Trigonal Au2InSnBi2 from first principles

The starting structure is that of AuIn2 (Fm-3m), with 1/2 of the In replaced by Bi and 1/4 of the In replaced by Sn in one ordered arrangement.

VASP relaxed the cell in PBEsol, with PBE PAW potentials (In_d, Sn_d, Au, Bi_d), a 450 eV cutoff, Gaussian smearing of 0.1 eV. A copy was also relaxed with the machine-learned potential SevenNet-0.

Computing times, on virtual CPUs of a shared server
Method | k-points | One run
PBEsol (VASP) | 10×10×10 | 3.8 min on 1 CPU
r2SCAN (VASP) | 10×10×10 | 3.6 min on 4 CPUs
SevenNet-0 | n/a | under 1 s on 1 CPU
One run is the wall time to compute the 6-atom cell from scratch, at fixed geometry with those k-points, plus any analysis of its bands, orbitals and charges, which differs between methods.

The density of states is a broadened average over interpolated bands, and can be 20% or more from the value at the Fermi level itself.

{"space_group": "R3m (No. 160, hexagonal axes)", "abc_angstrom": [4.719, 4.719, 24.44], "angles": [90, 90, 120], "sites": [["In", "3a", 0, 0, 0.3742], ["Sn", "3a", 0, 0, 0.6265], ["Au", "3a", 0, 0, 0.0005], ["Au", "3a", 0, 0, 0.4994], ["Bi", "3a", 0, 0, 0.8792], ["Bi", "3a", 0, 0, 0.12]]}

At 0 K, SevenNet-0 finds no imaginary vibration in a supercell of 48 atoms.

Formation energy (eV/atom): PBEsol gives −0.090, SevenNet-0 gives −0.127
Volume per atom (Å³): PBEsol gives 26.19, SevenNet-0 gives 27.97
Bulk modulus (GPa): SevenNet-0 gives 57
Density of states at E_F (states/eV per atom): PBEsol gives 0.46

It has no band gap in PBEsol. With 13×13×13 k-points in place of 10×10×10, PBEsol gives a density of states at E_F of 0.42 states/eV per atom.